Trigonal CdSiSbCl from first principles

CdSiSbCl was derived from HgSiPCl (P3m1; itself made from GaSe by substitution) by replacing Hg by Cd, then replacing P by Sb.

How was it computed?
The geometry is from rev-vdW-DF2 (VASP, 450 eV cutoff) under symmetry constraints.

Computing times, on virtual CPUs of a shared server
Method | k-points | One run
rev-vdW-DF2 (VASP) | 10×10×3 | 2.7 min on 2 CPUs
r2SCAN+rVV10 (VASP) | 10×10×3 | 8.8 min on 2 CPUs
One run is the wall time to compute the 8-atom cell from scratch, at fixed geometry with those k-points, plus any analysis of its bands, orbitals and charges, which differs between methods.

A machine-learned potential finds that this structure, once disturbed, distorts and gains at least 194 meV per atom. The density of states is a broadened average over interpolated bands, and can be 20% or more from the value at the Fermi level itself.

Where are the atoms?
The crystal is trigonal (P3m1). Its primitive cell in extended XYZ format, in Å:
8
Lattice="4.2366 0 0 -2.1183 3.669 0 0 0 14.6778" pbc="T T T"
Si 0 2.446 1.944
Si 0 2.446 4.432
Sb 2.118 1.223 5.588
Sb 0 2.446 13.953
Cl 0 2.446 8.51
Cl 2.118 1.223 1.918
Cd 2.118 1.223 9.84
Cd 2.118 1.223 12.528

What does the calculation predict?
Method | Formation energy (eV/atom) | Volume per atom (Å³) | Density of states at E_F (states/eV per atom)
rev-vdW-DF2 | 0.011 | 28.52 | 0.52

It has no band gap in rev-vdW-DF2, and the states at the Fermi level are mainly Sb p and Si p.